Relaxed structures: Ni5SnGe

In Ni5SnGe, one Ge atom in 4 was replaced by Si, As or Sb. All runs used one cell of 28 atoms, in which the atoms and the lattice relaxed.

Ni5SnGe (P4/mmm), relaxed in r2SCAN (our DFT code):
{"group": "P4/mmm", "cell": {"a": 3.73, "c": 6.424}, "sites": [["Ge", "1b", 0, 0, 0.5], ["Ni", "1a", 0, 0, 0], ["Ni", "4i", 0, 0.5, 0.2825], ["Sn", "1c", 0.5, 0.5, 0]]}

Ni5SnGe (P4/mmm), relaxed in PBEsol (our DFT code):
{"group": "P4/mmm", "cell": {"a": 3.715, "c": 6.414}, "sites": [["Ge", "1b", 0, 0, 0.5], ["Ni", "1a", 0, 0, 0], ["Ni", "4i", 0, 0.5, 0.2825], ["Sn", "1c", 0.5, 0.5, 0]]}

Ni5SnGe (P4/mmm), relaxed in N12 (VASP):
{"group": "P4/mmm", "cell": {"a": 3.719, "c": 6.388}, "sites": [["Ge", "1b", 0, 0, 0.5], ["Ni", "1a", 0, 0, 0], ["Ni", "4i", 0, 0.5, 0.2849], ["Sn", "1c", 0.5, 0.5, 0]]}

Ni5SnGe (P4/mmm), relaxed in optB88-vdW (VASP):
{"group": "P4/mmm", "cell": {"a": 3.767, "c": 6.538}, "sites": [["Ge", "1b", 0, 0, 0.5], ["Ni", "1a", 0, 0, 0], ["Ni", "4i", 0, 0.5, 0.2812], ["Sn", "1c", 0.5, 0.5, 0]]}

Ni5SnGe (P4/mmm), relaxed in r2SCAN+SOC (our DFT code):
{"group": "P4/mmm", "cell": {"a": 3.73, "c": 6.424}, "sites": [["Ge", "1b", 0, 0, 0.5], ["Ni", "1a", 0, 0, 0], ["Ni", "4i", 0, 0.5, 0.2825], ["Sn", "1c", 0.5, 0.5, 0]]}

Ni5SnGe (P4/mmm), relaxed in HSE06 (our DFT code):
{"group": "P4/mmm", "cell": {"a": 3.714, "c": 6.448}, "sites": [["Ge", "1b", 0, 0, 0.5], ["Ni", "1a", 0, 0, 0], ["Ni", "4i", 0, 0.5, 0.2836], ["Sn", "1c", 0.5, 0.5, 0]]}

Ni5SnGe (P4/mmm), relaxed in HISS (our DFT code):
{"group": "P4/mmm", "cell": {"a": 3.691, "c": 6.412}, "sites": [["Ge", "1b", 0, 0, 0.5], ["Ni", "1a", 0, 0, 0], ["Ni", "4i", 0, 0.5, 0.2842], ["Sn", "1c", 0.5, 0.5, 0]]}

Si substituting for Ge in Ni5SnGe (P4/mmm), 1 in 4, relaxed in r2SCAN (our DFT code):
{"group": "I4/mmm", "cell": {"a": 7.451, "c": 12.775}, "sites": [["Ge", "2b", 0, 0, 0.5], ["Ge", "4c", 0, 0.5, 0], ["Ni", "4d", 0, 0.5, 0.25], ["Ni", "4e", 0, 0, 0.2491], ["Ni", "16n", 0, 0.2459, 0.106], ["Ni", "16n", 0, 0.2502, 0.3912], ["Si", "2a", 0, 0, 0], ["Sn", "8f", 0.25, 0.25, 0.25]]}

Si substituting for Ge in Ni5SnGe (P4/mmm), 1 in 4, relaxed in PBEsol (our DFT code):
{"group": "I4/mmm", "cell": {"a": 7.423, "c": 12.756}, "sites": [["Ge", "2b", 0, 0, 0.5], ["Ge", "4c", 0, 0.5, 0], ["Ni", "4d", 0, 0.5, 0.25], ["Ni", "4e", 0, 0, 0.2492], ["Ni", "16n", 0, 0.2461, 0.106], ["Ni", "16n", 0, 0.2502, 0.3913], ["Si", "2a", 0, 0, 0], ["Sn", "8f", 0.25, 0.25, 0.25]]}

Si substituting for Ge in Ni5SnGe (P4/mmm), 1 in 4, relaxed in N12 (VASP):
{"group": "I4/mmm", "cell": {"a": 7.427, "c": 12.727}, "sites": [["Ge", "2b", 0, 0, 0.5], ["Ge", "4c", 0, 0.5, 0], ["Ni", "4d", 0, 0.5, 0.25], ["Ni", "4e", 0, 0, 0.2495], ["Ni", "16n", 0, 0.2464, 0.1053], ["Ni", "16n", 0, 0.2502, 0.3924], ["Si", "2a", 0, 0, 0], ["Sn", "8f", 0.25, 0.25, 0.25]]}

Si substituting for Ge in Ni5SnGe (P4/mmm), 1 in 4, relaxed in r2SCAN+SOC (our DFT code):
{"group": "I4/mmm", "cell": {"a": 7.451, "c": 12.773}, "sites": [["Ge", "2b", 0, 0, 0.5], ["Ge", "4c", 0, 0.5, 0], ["Ni", "4d", 0, 0.5, 0.25], ["Ni", "4e", 0, 0, 0.2491], ["Ni", "16n", 0, 0.2459, 0.106], ["Ni", "16n", 0, 0.2502, 0.3912], ["Si", "2a", 0, 0, 0], ["Sn", "8f", 0.25, 0.25, 0.25]]}

Si substituting for Ge in Ni5SnGe (P4/mmm), 1 in 4, relaxed in HSE06 (our DFT code):
{"group": "I4/mmm", "cell": {"a": 7.416, "c": 12.827}, "sites": [["Ge", "2b", 0, 0, 0.5], ["Ge", "4c", 0, 0.5, 0], ["Ni", "4d", 0, 0.5, 0.25], ["Ni", "4e", 0, 0, 0.2493], ["Ni", "16n", 0, 0.2458, 0.1054], ["Ni", "16n", 0, 0.2503, 0.3918], ["Si", "2a", 0, 0, 0], ["Sn", "8f", 0.25, 0.25, 0.25]]}

As substituting for Ge in Ni5SnGe (P4/mmm), 1 in 4, relaxed in r2SCAN (our DFT code):
{"group": "I4/mmm", "cell": {"a": 7.461, "c": 12.845}, "sites": [["As", "2a", 0, 0, 0], ["Ge", "2b", 0, 0, 0.5], ["Ge", "4c", 0, 0.5, 0], ["Ni", "4d", 0, 0.5, 0.25], ["Ni", "4e", 0, 0, 0.2514], ["Ni", "16n", 0, 0.2487, 0.1083], ["Ni", "16n", 0, 0.2505, 0.3912], ["Sn", "8f", 0.25, 0.25, 0.25]]}

As substituting for Ge in Ni5SnGe (P4/mmm), 1 in 4, relaxed in PBEsol (our DFT code):
{"group": "I4/mmm", "cell": {"a": 7.433, "c": 12.815}, "sites": [["As", "2a", 0, 0, 0], ["Ge", "2b", 0, 0, 0.5], ["Ge", "4c", 0, 0.5, 0], ["Ni", "4d", 0, 0.5, 0.25], ["Ni", "4e", 0, 0, 0.2512], ["Ni", "16n", 0, 0.2486, 0.1081], ["Ni", "16n", 0, 0.2504, 0.3912], ["Sn", "8f", 0.25, 0.25, 0.25]]}

As substituting for Ge in Ni5SnGe (P4/mmm), 1 in 4, relaxed in N12 (VASP):
{"group": "I4/mmm", "cell": {"a": 7.434, "c": 12.768}, "sites": [["As", "2a", 0, 0, 0], ["Ge", "2b", 0, 0, 0.5], ["Ge", "4c", 0, 0.5, 0], ["Ni", "4d", 0, 0.5, 0.25], ["Ni", "4e", 0, 0, 0.251], ["Ni", "16n", 0, 0.248, 0.1065], ["Ni", "16n", 0, 0.2504, 0.3924], ["Sn", "8f", 0.25, 0.25, 0.25]]}

As substituting for Ge in Ni5SnGe (P4/mmm), 1 in 4, relaxed in r2SCAN+SOC (our DFT code):
{"group": "I4/mmm", "cell": {"a": 7.461, "c": 12.843}, "sites": [["As", "2a", 0, 0, 0], ["Ge", "2b", 0, 0, 0.5], ["Ge", "4c", 0, 0.5, 0], ["Ni", "4d", 0, 0.5, 0.25], ["Ni", "4e", 0, 0, 0.2514], ["Ni", "16n", 0, 0.2487, 0.1083], ["Ni", "16n", 0, 0.2505, 0.3911], ["Sn", "8f", 0.25, 0.25, 0.25]]}

As substituting for Ge in Ni5SnGe (P4/mmm), 1 in 4, relaxed in HSE06 (our DFT code):
{"group": "I4/mmm", "cell": {"a": 7.427, "c": 12.89}, "sites": [["As", "2a", 0, 0, 0], ["Ge", "2b", 0, 0, 0.5], ["Ge", "4c", 0, 0.5, 0], ["Ni", "4d", 0, 0.5, 0.25], ["Ni", "4e", 0, 0, 0.251], ["Ni", "16n", 0, 0.2483, 0.1074], ["Ni", "16n", 0, 0.2505, 0.3916], ["Sn", "8f", 0.25, 0.25, 0.25]]}

Sb substituting for Ge in Ni5SnGe (P4/mmm), 1 in 4, relaxed in r2SCAN (our DFT code):
{"group": "I4/mmm", "cell": {"a": 7.495, "c": 13.026}, "sites": [["Ge", "2b", 0, 0, 0.5], ["Ge", "4c", 0, 0.5, 0], ["Ni", "4d", 0, 0.5, 0.25], ["Ni", "4e", 0, 0, 0.2508], ["Ni", "16n", 0, 0.2493, 0.3909], ["Ni", "16n", 0, 0.2589, 0.1142], ["Sb", "2a", 0, 0, 0], ["Sn", "8f", 0.25, 0.25, 0.25]]}

Sb substituting for Ge in Ni5SnGe (P4/mmm), 1 in 4, relaxed in PBEsol (our DFT code):
{"group": "I4/mmm", "cell": {"a": 7.461, "c": 13.013}, "sites": [["Ge", "2b", 0, 0, 0.5], ["Ge", "4c", 0, 0.5, 0], ["Ni", "4d", 0, 0.5, 0.25], ["Ni", "4e", 0, 0, 0.2508], ["Ni", "16n", 0, 0.2494, 0.3909], ["Ni", "16n", 0, 0.2586, 0.1142], ["Sb", "2a", 0, 0, 0], ["Sn", "8f", 0.25, 0.25, 0.25]]}

Sb substituting for Ge in Ni5SnGe (P4/mmm), 1 in 4, relaxed in N12 (VASP):
{"group": "I4/mmm", "cell": {"a": 7.47, "c": 12.937}, "sites": [["Ge", "2b", 0, 0, 0.5], ["Ge", "4c", 0, 0.5, 0], ["Ni", "4d", 0, 0.5, 0.25], ["Ni", "4e", 0, 0, 0.2506], ["Ni", "16n", 0, 0.2493, 0.3923], ["Ni", "16n", 0, 0.2584, 0.1125], ["Sb", "2a", 0, 0, 0], ["Sn", "8f", 0.25, 0.25, 0.25]]}

Sb substituting for Ge in Ni5SnGe (P4/mmm), 1 in 4, relaxed in optB88-vdW (VASP):
{"group": "I4/mmm", "cell": {"a": 7.56, "c": 13.278}, "sites": [["Ge", "2b", 0, 0, 0.5], ["Ge", "4c", 0, 0.5, 0], ["Ni", "4d", 0, 0.5, 0.25], ["Ni", "4e", 0, 0, 0.2511], ["Ni", "16n", 0, 0.2493, 0.3904], ["Ni", "16n", 0, 0.2585, 0.1149], ["Sb", "2a", 0, 0, 0], ["Sn", "8f", 0.25, 0.25, 0.25]]}

Sb substituting for Ge in Ni5SnGe (P4/mmm), 1 in 4, relaxed in r2SCAN+SOC (our DFT code):
{"group": "I4/mmm", "cell": {"a": 7.495, "c": 13.024}, "sites": [["Ge", "2b", 0, 0, 0.5], ["Ge", "4c", 0, 0.5, 0], ["Ni", "4d", 0, 0.5, 0.25], ["Ni", "4e", 0, 0, 0.2508], ["Ni", "16n", 0, 0.2493, 0.3909], ["Ni", "16n", 0, 0.2589, 0.1142], ["Sb", "2a", 0, 0, 0], ["Sn", "8f", 0.25, 0.25, 0.25]]}

Sb substituting for Ge in Ni5SnGe (P4/mmm), 1 in 4, relaxed in HSE06 (our DFT code):
{"group": "I4/mmm", "cell": {"a": 7.464, "c": 13.056}, "sites": [["Ge", "2b", 0, 0, 0.5], ["Ge", "4c", 0, 0.5, 0], ["Ni", "4d", 0, 0.5, 0.25], ["Ni", "4e", 0, 0, 0.2506], ["Ni", "16n", 0, 0.2493, 0.3915], ["Ni", "16n", 0, 0.2582, 0.1133], ["Sb", "2a", 0, 0, 0], ["Sn", "8f", 0.25, 0.25, 0.25]]}

Sb substituting for Ge in Ni5SnGe (P4/mmm), 1 in 4, relaxed in HISS (our DFT code):
{"group": "I4/mmm", "cell": {"a": 7.419, "c": 12.982}, "sites": [["Ge", "2b", 0, 0, 0.5], ["Ge", "4c", 0, 0.5, 0], ["Ni", "4d", 0, 0.5, 0.25], ["Ni", "4e", 0, 0, 0.2505], ["Ni", "16n", 0, 0.2493, 0.3918], ["Ni", "16n", 0, 0.2581, 0.1129], ["Sb", "2a", 0, 0, 0], ["Sn", "8f", 0.25, 0.25, 0.25]]}
